Relaxed structures: TaNbS2Se2

In TaNbS2Se2, one Nb atom in 4 was replaced by Sc or Sb. All runs used one cell of 24 atoms, in which the atoms and the lattice relaxed.

Sc substituting for Nb in TaNbS2Se2 (P-6m2), 1 in 4, relaxed in PBE+D3(BJ) (GPAW):
{"group": "P-6m2", "cell": {"a": 6.784, "c": 12.237}, "sites": [["Nb", "3j", 0.0152, 0.5076, 0], ["S", "2i", "2/3", "1/3", 0.1217], ["S", "6n", 0.1714, 0.3428, 0.1285], ["Sc", "1a", 0, 0, 0], ["Se", "2g", 0, 0, 0.3621], ["Se", "6n", 0.5004, 0.0008, 0.3612], ["Ta", "1f", "2/3", "1/3", 0.5], ["Ta", "3k", 0.1678, 0.3356, 0.5]]}

Sb substituting for Nb in TaNbS2Se2 (P-6m2), 1 in 4, relaxed in PBE+D3(BJ) (GPAW):
{"group": "P-6m2", "cell": {"a": 6.832, "c": 12.27}, "sites": [["Nb", "3j", 0.0108, 0.5054, 0], ["S", "2i", "2/3", "1/3", 0.1219], ["S", "6n", 0.1781, 0.3562, 0.1298], ["Sb", "1a", 0, 0, 0], ["Se", "2g", 0, 0, 0.3627], ["Se", "6n", 0.5003, 0.0006, 0.3625], ["Ta", "1f", "2/3", "1/3", 0.5], ["Ta", "3k", 0.1675, 0.3349, 0.5]]}
